Relaxed structures: CdHgZn3S5

Films of CdHgZn3S5 with (11-20) faces were cut to different thicknesses. Each has the bulk's composition, and bare surfaces. Indices refer to the conventional cell of the ordered crystal (R3m). The in-plane lattice was held at the bulk's, and all atoms relaxed.

The (11-20) surface of CdHgZn3S5 (R3m), 3.9 Å film, relaxed in PBEsol (VASP):
20
Lattice="16.3781 0 0 -0.9333 6.7071 0 0 0 14.955" pbc="T T F"
S 8.59 0.172 6.209
S 11.75 2.637 6.165
S 1.926 3.598 6.448
S 5.3 1.961 6.451
S 14.905 5.249 6.476
Zn 6.544 0.207 7.143
Hg 9.515 2.357 7.142
Zn 3.182 1.885 7.209
Zn -0.201 3.522 7.17
Cd 12.631 4.682 7.214
Cd 13.097 1.328 7.741
Zn 2.715 5.238 7.746
Zn 0.266 0.168 7.785
Zn 6.077 3.561 7.812
Hg 9.048 5.711 7.813
S 2.393 0.244 8.507
S 15.371 1.896 8.479
S 4.833 5.314 8.504
S 8.123 3.525 8.746
S 11.283 5.991 8.79

The (11-20) surface of CdHgZn3S5 (R3m), 5.9 Å film, relaxed in PBEsol (VASP):
30
Lattice="16.3781 0 0 -0.9333 6.7071 0 0 0 16.91" pbc="T T F"
S 11.998 2.575 6.182
S 7.671 6.579 6.218
S 5.323 2.015 6.456
S 2.002 3.797 6.476
S 14.983 5.557 6.476
Hg 9.688 2.039 6.68
Cd 12.662 4.843 6.82
Zn 6.483 0.156 6.921
Zn 3.139 1.92 6.981
Zn -0.184 3.718 6.967
S 2.381 0.325 8.455
Cd 12.844 1.783 8.455
S 15.398 2.13 8.455
Zn 5.942 3.059 8.455
S 8.282 3.25 8.455
Zn 2.563 4.926 8.455
S 4.887 5.254 8.455
Hg 8.542 5.767 8.455
S 11.22 6.056 8.455
Zn -0.9 6.689 8.455
Zn 3.139 1.92 9.929
Zn -0.184 3.718 9.943
Zn 6.483 0.156 9.989
Cd 12.662 4.843 10.09
Hg 9.688 2.039 10.23
S 2.002 3.797 10.434
S 14.983 5.557 10.434
S 5.323 2.015 10.454
S 11.998 2.575 10.728
S 7.671 6.579 10.692

The (11-20) surface of CdHgZn3S5 (R3m), 7.8 Å film, relaxed in PBEsol (VASP):
40
Lattice="16.3781 0 0 -0.9333 6.7071 0 0 0 18.865" pbc="T T F"
S 8.576 0.013 6.116
S 11.932 2.632 6.054
S 5.31 1.98 6.482
S 2.023 3.736 6.496
S 15.033 5.491 6.511
Hg 9.644 2.177 6.758
Cd 12.725 4.786 6.918
Zn 6.519 0.17 7.032
Zn 3.161 1.897 7.13
Zn -0.133 3.677 7.09
Hg 8.784 5.788 8.105
Cd 12.867 1.762 8.216
Zn 5.954 3.141 8.357
Zn 2.591 4.939 8.377
Zn -0.86 6.685 8.41
S 15.393 2.091 8.497
S 8.271 3.348 8.488
S 4.903 5.276 8.523
S 11.317 6.055 8.506
S 2.405 0.31 8.562
S 5.369 1.923 10.342
S 1.938 3.663 10.303
S 11.783 2.701 10.359
S 14.926 5.444 10.368
S 7.804 6.702 10.377
Zn 3.058 1.585 10.488
Zn -0.393 3.332 10.455
Zn 5.488 6.495 10.508
Cd 12.401 5.115 10.649
Hg 9.251 2.435 10.76
Zn 2.694 5.25 11.735
Zn 0.334 0.323 11.775
Zn 6.053 3.523 11.833
Cd 13.192 1.433 11.947
Hg 9.177 5.531 12.107
S 2.49 0.383 12.369
S 15.499 2.138 12.354
S 4.843 5.333 12.383
S 8.109 3.366 12.749
S 11.466 5.986 12.811
